Relaxed structures: Ge3Si7

Shear strain was applied to Ge3Si7 between [001] and [010]. The strain is the decrease of the right angle between them, in hundredths of a radian. Indices refer to the conventional cell of the ordered crystal (Cm). On the cubic axes of the simpler crystal in which Si and Ge aren't told apart, [001] is of the type <111> and [010] is of the type <110>. Only the atoms relaxed in the strained cells.

Ge3Si7 (Cm), +1.5% shear strain between [001] and [010], relaxed in LDA:
10
Lattice="-0.029 -3.8636 0 -3.1386 1.9082 -5.572 6.3145 1.9791 -5.5657" pbc="T T T"
Ge 2.334 1.945 -10.01
Si 1.54 0.014 -8.871
Si 2.347 0.015 -6.674
Si 4.684 0.038 -6.678
Si 1.58 -1.917 -5.566
Si -0.731 1.924 -5.613
Ge -1.554 -0.007 -4.498
Si 2.339 -1.917 -3.343
Ge -0.775 -0.01 -2.202
Si 1.607 0.015 -2.236

Ge3Si7 (Cm), +3% shear strain between [001] and [010], relaxed in LDA:
10
Lattice="-0.058 -3.8636 0 -3.1241 1.8846 -5.572 6.329 2.0263 -5.5657" pbc="T T T"
Ge 2.348 1.959 -10.01
Si 1.54 0.028 -8.871
Si 2.347 0.03 -6.674
Si 4.683 0.076 -6.678
Si 1.565 -1.901 -5.566
Si -0.716 1.916 -5.613
Ge -1.554 -0.015 -4.498
Si 2.325 -1.902 -3.343
Ge -0.775 -0.02 -2.202
Si 1.607 0.03 -2.236

Ge3Si7 (Cm), +4.5% shear strain between [001] and [010], relaxed in LDA:
10
Lattice="-0.0869 -3.8636 -0.0001 -3.1096 1.861 -5.572 6.3435 2.0736 -5.5657" pbc="T T T"
Ge 2.363 1.972 -10.011
Si 1.539 0.042 -8.871
Si 2.347 0.044 -6.674
Si 4.683 0.113 -6.678
Si 1.551 -1.886 -5.565
Si -0.701 1.908 -5.613
Ge -1.554 -0.022 -4.498
Si 2.311 -1.887 -3.343
Ge -0.774 -0.03 -2.202
Si 1.607 0.046 -2.236
